Relaxed structures: InGaS2

One point defect at a time was put into a sheet of InGaS2: S vacancy (next to 3 Ga); Ga-on-In antisite; Ga vacancy. The perfect cell has 36 atoms. Its lattice was held, and the atoms relaxed.

A neutral S vacancy (next to 3 Ga) in a sheet of InGaS2, 36-atom cell, relaxed in PBE (GPAW):
35
Lattice="11.3058 0 0 -5.6529 9.7911 0 0 0 17.9299" pbc="T T F"
S 1.884 1.088 6.314
S 5.658 1.097 6.525
S 9.416 1.097 6.525
S -0.01 4.352 6.525
S 3.779 4.352 6.525
S 7.537 4.352 6.486
S -1.889 7.606 6.525
S 1.884 7.615 6.515
S 5.658 7.606 6.525
In 0.061 0.035 7.692
In 3.707 0.035 7.692
In 1.884 3.193 7.692
In 5.674 3.276 7.787
In 9.4 3.276 7.787
In 0.005 6.53 7.781
In 3.764 6.53 7.781
In 7.537 6.503 7.787
In 1.884 9.786 7.781
Ga 0.189 0.109 10.387
Ga 3.58 0.109 10.387
Ga 1.884 3.046 10.387
Ga -1.885 3.264 10.428
Ga 5.654 3.264 10.428
Ga -3.769 6.526 10.428
Ga 0.002 6.529 10.425
Ga 3.766 6.529 10.425
Ga 1.884 9.789 10.425
S 5.59 1.079 11.412
S 9.484 1.079 11.412
S 0.039 4.302 11.412
S 3.729 4.302 11.412
S -1.907 7.674 11.412
S 5.676 7.674 11.412
S 7.537 4.352 11.479
S 1.884 7.615 11.467

A neutral Ga-on-In antisite in a sheet of InGaS2, 36-atom cell, relaxed in PBE (GPAW):
36
Lattice="11.3058 0 0 -5.6529 9.7911 0 0 0 17.9299" pbc="T T F"
S 5.653 1.09 6.495
S 0 4.355 6.479
S 3.77 4.351 6.495
S 7.536 4.351 6.495
S -1.881 7.614 6.479
S 1.881 7.614 6.479
S 1.785 1.03 6.606
S 9.521 1.03 6.606
S 5.653 7.73 6.606
Ga 0 0 7.746
In 0 6.527 7.748
In -1.871 3.273 7.758
In 1.871 3.273 7.758
In 5.653 3.264 7.76
In -3.754 6.534 7.758
In 3.754 6.534 7.758
In -1.883 9.775 7.758
In 1.883 9.775 7.758
Ga 0 0 10.261
Ga -1.885 3.274 10.398
Ga 1.885 3.274 10.398
Ga 5.653 3.264 10.408
Ga -3.76 6.522 10.398
Ga 0 6.527 10.401
Ga 3.76 6.522 10.398
Ga -1.875 9.786 10.398
Ga 1.875 9.786 10.398
S 1.863 1.075 11.38
S 5.653 1.089 11.45
S 9.443 1.075 11.38
S 0 4.355 11.447
S 3.769 4.351 11.45
S 7.536 4.351 11.45
S -1.882 7.614 11.447
S 1.882 7.614 11.447
S 5.653 7.64 11.38

A neutral Ga vacancy in a sheet of InGaS2, 36-atom cell, spin-polarized, relaxed in PBE (GPAW):
35
Lattice="11.3058 0 0 -5.6529 9.7911 0 0 0 17.9299" pbc="T T F"
S 5.653 1.115 6.379
S 3.792 4.338 6.379
S 7.514 4.338 6.379
S 0 4.354 6.397
S -1.882 7.614 6.397
S 1.882 7.614 6.397
S 1.614 0.932 7.094
S 9.692 0.932 7.094
S 5.653 7.927 7.094
In -1.891 3.333 7.696
In 1.891 3.333 7.696
In 5.653 3.264 7.699
In -3.711 6.487 7.696
In 0 6.527 7.677
In 3.711 6.487 7.696
In -1.821 9.762 7.696
In 1.821 9.762 7.696
In 0 0 9.072
Ga 3.819 0.002 10.345
Ga 7.486 0.002 10.345
Ga 1.912 3.306 10.345
Ga 9.394 3.306 10.345
Ga 0 6.527 10.332
Ga 3.745 6.482 10.345
Ga 7.56 6.482 10.345
Ga 5.653 3.264 10.365
S 1.78 1.027 10.993
S 9.526 1.027 10.993
S 5.653 7.736 10.993
S 5.653 1.111 11.436
S 3.788 4.34 11.436
S 7.517 4.34 11.436
S 0 4.36 11.38
S -1.877 7.611 11.38
S 1.877 7.611 11.38
